Computed properties of HfTiCN (Pmma)

This crystal was derived from HfZrCN (Pmma; itself made from HfN by substitution) by replacing Zr by Ti.

How was it computed?
Structure relaxed by r2SCAN in our DFT code. Relaxed separately: PBEsol (our DFT code).

Computing times, on virtual CPUs of a shared AMD EPYC server
Method | k-points | One run
r2SCAN (our DFT code) | 7×12×7 | 68 s on 1 CPU
PBEsol (our DFT code) | 7×12×7 | 49 s on 1 CPU
SCAN (VASP) | 7×12×7 | not given
OFR2 (VASP) | 7×12×7 | not given
HSE06 (our DFT code) | 6×10×6 | 61 s on 4 CPUs
HISS (our DFT code) | 6×10×6 | 62 s on 4 CPUs
PBEsol+DMFT (w2dynamics) | 12×6×6 | not given
One run is the wall time to compute the 8-atom cell from scratch, at fixed geometry with those k-points, plus any analysis of its bands, orbitals and charges, which differs between methods. DMFT's k-points and times are for primitive cells, which can have fewer atoms, and one run covers its bands and all the iterations of its loop.

The formation energy's elemental references include diamond-cubic C. The resistivity is only the part that phonons cause in a perfect, ordered crystal, by the Boltzmann equation with harmonic phonons and no thermal expansion. In tests, half of 74 compounds measured 1.1 to 2 times r2SCAN's value, or 1.2 to 2.1 times PBEsol's, in part from their defects. A quarter measured more, carbides often several times as much, and a few about a third less than was computed. Spin-orbit coupling is left out, and can matter with Hf: in tests with Ta, W, Re, Ir and Pt, leaving it out put the resistivity 4 to 36% low. With a mean free path under about 3 nm a real metal's resistivity begins to saturate. That is left out, and may be why PBEsol puts titanium's and vanadium's about 25% high. Vanadium's is 60% high in r2SCAN, which makes its coupling too strong. The mean over directions is the inverse of the mean conductivity, and is near a polycrystal's value.

Where are the atoms?
data_HfTiCN
_symmetry_space_group_name_H-M 'Pmma'
_symmetry_Int_Tables_number 51
_cell_length_a 5.256
_cell_length_b 3.144
_cell_length_c 5.369
_cell_angle_alpha 90
_cell_angle_beta 90
_cell_angle_gamma 90
loop_
_atom_site_label
_atom_site_fract_x
_atom_site_fract_y
_atom_site_fract_z
C1 0 0.5 0.5
N1 0 0 0
Ti1 0.75 0.5 0.1724
Hf1 0.25 0 0.3232

What does the calculation predict?
Property | Method and value
Formation energy (eV/atom) | r2SCAN gives −1.278, PBEsol gives −1.224
Volume per atom (Å³) | r2SCAN gives 11.09, PBEsol gives 10.87
Resistivity from phonons at 300 K (mean over directions), in μΩ cm | r2SCAN gives 53.1, PBEsol gives 39.1
Bulk modulus (GPa) | PBEsol gives 258

It has no band gap in r2SCAN, and the states at the Fermi level are mainly Ti d, Hf d and C p. It has none in HSE06 or HISS either. Dynamical mean-field theory (PBEsol+DMFT in w2dynamics; U = 4.6 eV and J = 0.57 eV on Ti d; a static U of 6 eV on N p) describes the paramagnet at 600 K. Such results depend on U and J, and some true Mott insulators stay metals. The paramagnet is a Fermi liquid. It has a mass enhancement of 1.1 and no large unscreened d moment.

What is known of its stability?
At 0 K, r2SCAN finds no imaginary vibration in a supercell of 128 atoms.